Relaxed structures: KAuCl4

In KAuCl4, every K atom was replaced by Na or Rb. Each began in the structure of KAuCl4, and the atoms and the lattice relaxed within its symmetry.

KAuCl4 (P21/c), relaxed in PBEsol (Quantum ESPRESSO):
{"group": "P2_1/c", "cell": {"a": 8.768, "b": 6.33, "c": 12.09, "beta": 96.0}, "sites": [["Au", "2a", 0, 0, 0], ["Au", "2b", 0.5, 0, 0], ["Cl", "4e", 0.0028, 0.6451, 0.6736], ["Cl", "4e", 0.1742, 0.2488, 0.567], ["Cl", "4e", 0.372, 0.7044, 0.0495], ["Cl", "4e", 0.4083, 0.5548, 0.3173], ["K", "4e", 0.2892, 0.0551, 0.317]]}

KAuCl4 (P21/c), relaxed in LDA (VASP):
{"group": "P2_1/c", "cell": {"a": 8.395, "b": 6.106, "c": 11.726, "beta": 96.02}, "sites": [["Au", "2a", 0, 0, 0], ["Au", "2b", 0.5, 0, 0], ["Cl", "4e", 0.004, 0.6567, 0.6765], ["Cl", "4e", 0.1768, 0.2382, 0.5716], ["Cl", "4e", 0.3611, 0.6999, 0.0499], ["Cl", "4e", 0.4008, 0.5515, 0.3129], ["K", "4e", 0.2932, 0.0513, 0.3179]]}

KAuCl4 (P21/c), relaxed in optB88-vdW (CP2K):
{"group": "P2_1/c", "cell": {"a": 8.578, "b": 6.351, "c": 12.141, "beta": 96.03}, "sites": [["Au", "2a", 0, 0, 0], ["Au", "2b", 0.5, 0, 0], ["Cl", "4e", 0.0076, 0.663, 0.6731], ["Cl", "4e", 0.1698, 0.2361, 0.5746], ["Cl", "4e", 0.3646, 0.7007, 0.0488], ["Cl", "4e", 0.3995, 0.5485, 0.3148], ["K", "4e", 0.291, 0.0476, 0.3182]]}

NaAuCl4 (P21/c), relaxed in PBEsol (Quantum ESPRESSO):
{"group": "P2_1/c", "cell": {"a": 8.456, "b": 6.176, "c": 11.766, "beta": 98.46}, "sites": [["Au", "2a", 0, 0, 0], ["Au", "2b", 0.5, 0, 0], ["Cl", "4e", 0.0123, 0.6666, 0.6753], ["Cl", "4e", 0.1801, 0.243, 0.5768], ["Cl", "4e", 0.3447, 0.6958, 0.0058], ["Cl", "4e", 0.4217, 0.0214, 0.8051], ["Na", "4e", 0.2795, 0.0524, 0.2967]]}

RbAuCl4 (P21/c), relaxed in LDA (VASP):
{"group": "P2_1/c", "cell": {"a": 8.616, "b": 6.257, "c": 11.794, "beta": 92.95}, "sites": [["Au", "2a", 0, 0, 0], ["Au", "2b", 0.5, 0, 0], ["Cl", "4e", 0.0027, 0.1438, 0.823], ["Cl", "4e", 0.168, 0.2408, 0.566], ["Cl", "4e", 0.3632, 0.7115, 0.0586], ["Cl", "4e", 0.3977, 0.5463, 0.3194], ["Rb", "4e", 0.2899, 0.0417, 0.3194]]}

RbAuCl4 (P21/c), relaxed in r2SCAN (VASP):
{"group": "P2_1/c", "cell": {"a": 8.998, "b": 6.561, "c": 12.372, "beta": 93.46}, "sites": [["Au", "2a", 0, 0, 0], ["Au", "2b", 0.5, 0, 0], ["Cl", "4e", 0.0007, 0.6412, 0.67], ["Cl", "4e", 0.1642, 0.2483, 0.0636], ["Cl", "4e", 0.3749, 0.7161, 0.0553], ["Cl", "4e", 0.4038, 0.5492, 0.3253], ["Rb", "4e", 0.2864, 0.0448, 0.3192]]}

RbAuCl4 (P21/c), relaxed in optB88-vdW (CP2K):
{"group": "P2_1/c", "cell": {"a": 8.813, "b": 6.503, "c": 12.23, "beta": 92.32}, "sites": [["Au", "2a", 0, 0, 0], ["Au", "2b", 0.5, 0, 0], ["Cl", "4e", 0, 0.1478, 0.826], ["Cl", "4e", 0.1586, 0.2359, 0.5678], ["Cl", "4e", 0.3666, 0.712, 0.0585], ["Cl", "4e", 0.3965, 0.5437, 0.3223], ["Rb", "4e", 0.2868, 0.0377, 0.3209]]}

RbAuCl4 (P21/c), held on the lattice of KAuCl4, relaxed in PBEsol (Quantum ESPRESSO):
{"group": "P2_1/c", "cell": {"a": 8.768, "b": 6.33, "c": 12.09, "beta": 96.0}, "sites": [["Au", "2a", 0, 0, 0], ["Au", "2b", 0.5, 0, 0], ["Cl", "4e", 0.0014, 0.6456, 0.6731], ["Cl", "4e", 0.1681, 0.2421, 0.5683], ["Cl", "4e", 0.3641, 0.7157, 0.0544], ["Cl", "4e", 0.4016, 0.5531, 0.319], ["Rb", "4e", 0.2913, 0.0494, 0.3198]]}

RbAuCl4 (P21/c), held on the lattice of KAuCl4, relaxed in optB88-vdW (CP2K):
{"group": "P2_1/c", "cell": {"a": 8.575, "b": 6.351, "c": 12.144, "beta": 96.06}, "sites": [["Au", "2a", 0, 0, 0], ["Au", "2b", 0.5, 0, 0], ["Cl", "4e", 0.0036, 0.6555, 0.6741], ["Cl", "4e", 0.1628, 0.2276, 0.5739], ["Cl", "4e", 0.3548, 0.7152, 0.0551], ["Cl", "4e", 0.3933, 0.5483, 0.3166], ["Rb", "4e", 0.2942, 0.0439, 0.3221]]}
